Relaxed structures: BaIr2Ni

In BaIr2Ni, every Ni atom was replaced by Co, Cu, Ru or Pd. Each began in the structure of BaIr2Ni, and the atoms and the lattice relaxed within its symmetry.

BaIr2Ni (R3m), relaxed in r2SCAN+rVV10:
{"group": "R3m", "cell": {"a": 4.318, "c": 16.526}, "sites": [["Ba", "3a", 0, 0, 0.0019], ["Ir", "3a", 0, 0, 0.1836], ["Ir", "3a", 0, 0, 0.5014], ["Ni", "3a", 0, 0, 0.8249]]}

BaIr2Ni (R3m), relaxed in HISS:
{"group": "R3m", "cell": {"a": 4.299, "c": 16.534}, "sites": [["Ba", "3a", 0, 0, 0.0022], ["Ir", "3a", 0, 0, 0.1843], ["Ir", "3a", 0, 0, 0.4992], ["Ni", "3a", 0, 0, 0.8261]]}

BaIr2Co (R3m), spin-polarized, relaxed in PBEsol:
{"group": "R3m", "cell": {"a": 4.307, "c": 16.527}, "sites": [["Ba", "3a", 0, 0, 0.9977], ["Co", "3a", 0, 0, 0.1776], ["Ir", "3a", 0, 0, 0.4993], ["Ir", "3a", 0, 0, 0.8136]]}

BaIr2Co (R3m), spin-polarized, relaxed in r2SCAN+rVV10:
{"group": "R3m", "cell": {"a": 4.333, "c": 16.677}, "sites": [["Ba", "3a", 0, 0, 0.9979], ["Co", "3a", 0, 0, 0.1792], ["Ir", "3a", 0, 0, 0.4988], ["Ir", "3a", 0, 0, 0.8124]]}

BaIr2Co (R3m), spin-polarized, relaxed in HSE06:
{"group": "R3m", "cell": {"a": 4.359, "c": 16.735}, "sites": [["Ba", "3a", 0, 0, 0.9981], ["Co", "3a", 0, 0, 0.1791], ["Ir", "3a", 0, 0, 0.4984], ["Ir", "3a", 0, 0, 0.8127]]}

BaIr2Co (R3m), spin-polarized, relaxed in HISS (doubtful):
{"group": "R3m", "cell": {"a": 4.369, "c": 16.866}, "sites": [["Ba", "3a", 0, 0, 0.0011], ["Co", "3a", 0, 0, 0.1824], ["Ir", "3a", 0, 0, 0.4909], ["Ir", "3a", 0, 0, 0.8139]]}

BaIr2Cu (R3m), relaxed in PBEsol:
{"group": "R3m", "cell": {"a": 4.336, "c": 16.34}, "sites": [["Ba", "3a", 0, 0, 0.0004], ["Cu", "3a", 0, 0, 0.1846], ["Ir", "3a", 0, 0, 0.4892], ["Ir", "3a", 0, 0, 0.814]]}

BaIr2Cu (R3m), relaxed in r2SCAN+rVV10:
{"group": "R3m", "cell": {"a": 4.345, "c": 16.444}, "sites": [["Ba", "3a", 0, 0, 0.0001], ["Cu", "3a", 0, 0, 0.8157], ["Ir", "3a", 0, 0, 0.1861], ["Ir", "3a", 0, 0, 0.5098]]}

BaIr2Cu (R3m), relaxed in HSE06:
{"group": "R3m", "cell": {"a": 4.357, "c": 16.455}, "sites": [["Ba", "3a", 0, 0, 0.0002], ["Cu", "3a", 0, 0, 0.1847], ["Ir", "3a", 0, 0, 0.4903], ["Ir", "3a", 0, 0, 0.813]]}

BaIr2Cu (R3m), relaxed in HISS:
{"group": "R3m", "cell": {"a": 4.35, "c": 16.383}, "sites": [["Ba", "3a", 0, 0, 0.9999], ["Cu", "3a", 0, 0, 0.1844], ["Ir", "3a", 0, 0, 0.4911], ["Ir", "3a", 0, 0, 0.8128]]}

BaIr2Ru (R3m), relaxed in PBEsol:
{"group": "R3m", "cell": {"a": 4.404, "c": 16.79}, "sites": [["Ba", "3a", 0, 0, 0.0021], ["Ir", "3a", 0, 0, 0.185], ["Ir", "3a", 0, 0, 0.503], ["Ru", "3a", 0, 0, 0.8218]]}

BaIr2Ru (R3m), relaxed in r2SCAN+rVV10:
{"group": "R3m", "cell": {"a": 4.412, "c": 16.903}, "sites": [["Ba", "3a", 0, 0, 0.9979], ["Ir", "3a", 0, 0, 0.497], ["Ir", "3a", 0, 0, 0.8148], ["Ru", "3a", 0, 0, 0.1785]]}

BaIr2Ru (R3m), relaxed in HSE06:
{"group": "R3m", "cell": {"a": 4.407, "c": 17.028}, "sites": [["Ba", "3a", 0, 0, 0.997], ["Ir", "3a", 0, 0, 0.4998], ["Ir", "3a", 0, 0, 0.8152], ["Ru", "3a", 0, 0, 0.1762]]}

BaIr2Ru (R3m), relaxed in HISS:
{"group": "R3m", "cell": {"a": 4.394, "c": 17.048}, "sites": [["Ba", "3a", 0, 0, 0.0034], ["Ir", "3a", 0, 0, 0.1849], ["Ir", "3a", 0, 0, 0.4987], ["Ru", "3a", 0, 0, 0.8248]]}

BaIr2Pd (R3m), relaxed in PBEsol:
{"group": "R3m", "cell": {"a": 4.347, "c": 16.618}, "sites": [["Ba", "3a", 0, 0, 0.0001], ["Ir", "3a", 0, 0, 0.48], ["Ir", "3a", 0, 0, 0.8088], ["Pd", "3a", 0, 0, 0.1993]]}

BaIr2Pd (R3m), relaxed in r2SCAN+rVV10:
{"group": "R3m", "cell": {"a": 4.353, "c": 16.731}, "sites": [["Ba", "3a", 0, 0, 0.0002], ["Ir", "3a", 0, 0, 0.1917], ["Ir", "3a", 0, 0, 0.52], ["Pd", "3a", 0, 0, 0.7998]]}

BaIr2Pd (R3m), relaxed in HSE06:
{"group": "R3m", "cell": {"a": 4.343, "c": 16.878}, "sites": [["Ba", "3a", 0, 0, 0.0005], ["Ir", "3a", 0, 0, 0.4784], ["Ir", "3a", 0, 0, 0.808], ["Pd", "3a", 0, 0, 0.2013]]}

BaIr2Pd (R3m), relaxed in HISS:
{"group": "R3m", "cell": {"a": 4.328, "c": 16.852}, "sites": [["Ba", "3a", 0, 0, 0.0008], ["Ir", "3a", 0, 0, 0.4776], ["Ir", "3a", 0, 0, 0.8074], ["Pd", "3a", 0, 0, 0.2024]]}

BaIr2Ru (R3m), held on the lattice of BaIr2Ni, relaxed in r2SCAN:
{"group": "R3m", "cell": {"a": 4.331, "c": 16.66}, "sites": [["Ba", "3a", 0, 0, 0.9979], ["Ir", "3a", 0, 0, 0.4973], ["Ir", "3a", 0, 0, 0.8129], ["Ru", "3a", 0, 0, 0.1801]]}

BaIr2Ru (R3m), held on the lattice of BaIr2Ni, relaxed in PBEsol:
{"group": "R3m", "cell": {"a": 4.313, "c": 16.412}, "sites": [["Ba", "3a", 0, 0, 0.0021], ["Ir", "3a", 0, 0, 0.1875], ["Ir", "3a", 0, 0, 0.5028], ["Ru", "3a", 0, 0, 0.8194]]}

BaIr2Ru (R3m), held on the lattice of BaIr2Ni, relaxed in r2SCAN+rVV10:
{"group": "R3m", "cell": {"a": 4.318, "c": 16.524}, "sites": [["Ba", "3a", 0, 0, 0.9979], ["Ir", "3a", 0, 0, 0.4972], ["Ir", "3a", 0, 0, 0.8123], ["Ru", "3a", 0, 0, 0.1808]]}

BaIr2Ru (R3m), held on the lattice of BaIr2Ni, relaxed in HSE06:
{"group": "R3m", "cell": {"a": 4.316, "c": 16.577}, "sites": [["Ba", "3a", 0, 0, 0.0027], ["Ir", "3a", 0, 0, 0.1872], ["Ir", "3a", 0, 0, 0.5003], ["Ru", "3a", 0, 0, 0.8216]]}

BaIr2Ru (R3m), held on the lattice of BaIr2Ni, relaxed in HISS:
{"group": "R3m", "cell": {"a": 4.3, "c": 16.535}, "sites": [["Ba", "3a", 0, 0, 0.0029], ["Ir", "3a", 0, 0, 0.1872], ["Ir", "3a", 0, 0, 0.4992], ["Ru", "3a", 0, 0, 0.8224]]}
